Relaxed structures: Fe3Co2Ni

Biaxial strain was applied to Fe3Co2Ni in the (0001) plane. Positive strain is tensile. Indices refer to the conventional cell of the ordered crystal (P-3m1). On the cubic axes of the simpler crystal in which Co and Ni aren't told apart, (0001) is of the type {111}. The atoms and the rest of the lattice relaxed, so that the only stress is the imposed one.

Fe3Co2Ni (P-3m1), +0.75% biaxial strain in the (0001) plane, spin-polarized, relaxed in PBEsol (VASP):
{"group": "P-3m1", "cell": {"a": 3.986, "c": 4.823}, "sites": [["Co", "2d", "1/3", "2/3", 0.1712], ["Fe", "1a", 0, 0, 0], ["Fe", "2d", "1/3", "2/3", 0.6717], ["Ni", "1b", 0, 0, 0.5]]}

Fe3Co2Ni (P-3m1), +1.5% biaxial strain in the (0001) plane, spin-polarized, relaxed in PBEsol (VASP):
{"group": "P-3m1", "cell": {"a": 4.016, "c": 4.804}, "sites": [["Co", "2d", "1/3", "2/3", 0.1709], ["Fe", "1a", 0, 0, 0], ["Fe", "2d", "1/3", "2/3", 0.6715], ["Ni", "1b", 0, 0, 0.5]]}

Fe3Co2Ni (P-3m1), +2.25% biaxial strain in the (0001) plane, spin-polarized, relaxed in PBEsol (VASP):
{"group": "P-3m1", "cell": {"a": 4.045, "c": 4.785}, "sites": [["Co", "2d", "1/3", "2/3", 0.1707], ["Fe", "1a", 0, 0, 0], ["Fe", "2d", "1/3", "2/3", 0.6714], ["Ni", "1b", 0, 0, 0.5]]}

Fe3Co2Ni (P-3m1), +2.25% biaxial strain in the (0001) plane, other dimensions held, spin-polarized, relaxed in PBEsol (VASP):
{"group": "P-3m1", "cell": {"a": 4.045, "c": 4.845}, "sites": [["Co", "2d", "1/3", "2/3", 0.1708], ["Fe", "1a", 0, 0, 0], ["Fe", "2d", "1/3", "2/3", 0.6716], ["Ni", "1b", 0, 0, 0.5]]}
